Relaxed structures from a DFT study of 3C-SiC (F-43m) with Ge on 1.56% of the C sites (7.6×10²⁰ cm⁻³); periodic array of neutral dopants, at the undoped r2SCAN lattice

They can include metastable forms, forms that only their symmetry keeps from distorting, and reference structures, such as a clean host or a free molecule. Many lattices were held, and may come from another functional.

A doped cell (63 C, 1 Ge and 64 Si atoms), relaxed in r2SCAN on the undoped crystal's lattice:
128
Lattice="0 8.7134 8.7134 8.7134 0 8.7134 8.7134 8.7134 0" pbc="T T T"
Si 4.357 4.356 0.002
C 1.089 1.141 1.141
C 3.269 3.269 1.091
C 5.444 5.444 1.091
C 7.572 7.624 1.141
Si 0 2.204 2.204
Si 4.357 2.179 2.179
Si 2.18 4.356 2.179
Si 6.535 4.356 2.179
Si 4.357 6.533 2.179
Si 8.712 6.534 2.186
Si 6.51 8.713 2.204
Si 10.893 8.714 2.186
C 3.269 1.091 3.269
C 1.093 3.268 3.268
C 5.446 3.268 3.268
C 3.269 5.444 3.266
C 7.623 5.444 3.269
C 5.446 7.62 3.268
C 9.803 7.624 3.268
C 7.621 9.806 3.271
Si 0 4.331 4.331
Si 4.382 8.713 4.331
Si 4.357 0.002 4.356
Si 2.18 2.179 4.356
Si 6.535 2.179 4.356
Si 4.357 4.356 4.356
Si 8.712 4.356 4.356
Si 6.535 6.533 4.356
Si 8.712 8.715 4.357
Si 6.535 10.892 4.356
C 5.444 1.091 5.444
C 3.269 3.266 5.444
C 7.623 3.269 5.444
C 1.089 5.394 5.394
C 5.447 5.444 5.444
C 9.803 5.445 5.445
C 3.32 7.624 5.394
C 7.624 7.625 5.445
C 11.981 7.624 5.445
C 5.45 9.806 5.442
C 9.802 9.803 5.445
C 7.621 11.977 5.442
Si 4.357 2.179 6.533
Si 8.712 2.186 6.534
Si 6.535 4.356 6.533
Si 4.364 6.534 6.534
Si 8.713 6.534 6.534
Si 6.535 8.715 6.534
Si 10.892 8.714 6.534
Si 15.241 8.714 6.534
Si 4.382 10.917 6.535
Si 8.712 10.892 6.534
Si 6.51 13.045 6.535
Si 10.893 13.063 6.534
C 7.572 1.141 7.624
C 5.446 3.268 7.62
C 9.803 3.268 7.624
C 3.32 5.394 7.624
C 7.624 5.445 7.625
C 11.981 5.445 7.624
Ge 1.089 7.624 7.624
C 5.447 7.624 7.624
C 9.803 7.624 7.624
C 14.158 7.624 7.624
C 7.624 9.803 7.624
C 11.981 9.803 7.625
C 3.32 9.855 7.624
C 5.446 11.981 7.628
C 9.803 11.98 7.624
C 7.572 14.107 7.624
Si 6.51 2.204 8.713
Si 10.893 2.186 8.714
Si 4.382 4.331 8.713
Si 8.712 4.357 8.715
Si 6.535 6.534 8.715
Si 10.892 6.534 8.714
Si 15.241 6.534 8.714
Si 4.364 8.714 8.714
Si 8.713 8.714 8.714
Si 13.07 8.715 8.715
Si 6.535 10.892 8.715
Si 10.893 10.892 8.715
Si 8.712 13.063 8.714
Si 17.271 8.869 8.869
Si 11.047 15.093 8.869
C 7.621 3.271 9.806
C 5.45 5.442 9.806
C 9.802 5.445 9.803
C 7.624 7.624 9.803
C 11.981 7.625 9.803
C 5.447 9.804 9.804
C 9.803 9.803 9.803
C 14.155 9.806 9.806
C 7.623 11.979 9.804
C 11.984 11.977 9.806
C 3.32 7.624 9.855
C 9.803 14.107 9.855
Si 6.535 4.356 10.892
Si 4.382 6.535 10.917
Si 8.712 6.534 10.892
Si 6.535 8.715 10.892
Si 10.893 8.715 10.892
Si 8.712 10.892 10.892
Si 13.07 10.892 10.892
Si 10.891 13.045 10.917
C 7.621 5.442 11.977
C 5.446 7.628 11.981
C 9.803 7.624 11.98
C 7.623 9.804 11.979
C 11.984 9.806 11.977
C 9.798 11.981 11.981
C 14.159 11.981 11.981
C 11.984 14.156 11.985
Si 6.51 6.535 13.045
Si 10.891 10.917 13.045
Si 10.893 6.534 13.063
Si 8.712 8.714 13.063
Si 13.07 13.07 13.07
Si 10.893 15.247 13.07
C 7.572 7.624 14.107
C 9.803 9.855 14.107
C 11.984 11.985 14.156
C 14.155 14.156 14.156
Si 11.047 8.869 15.093
Si 17.271 15.093 15.093
Si 10.893 13.07 15.247
Si 13.07 15.247 15.247
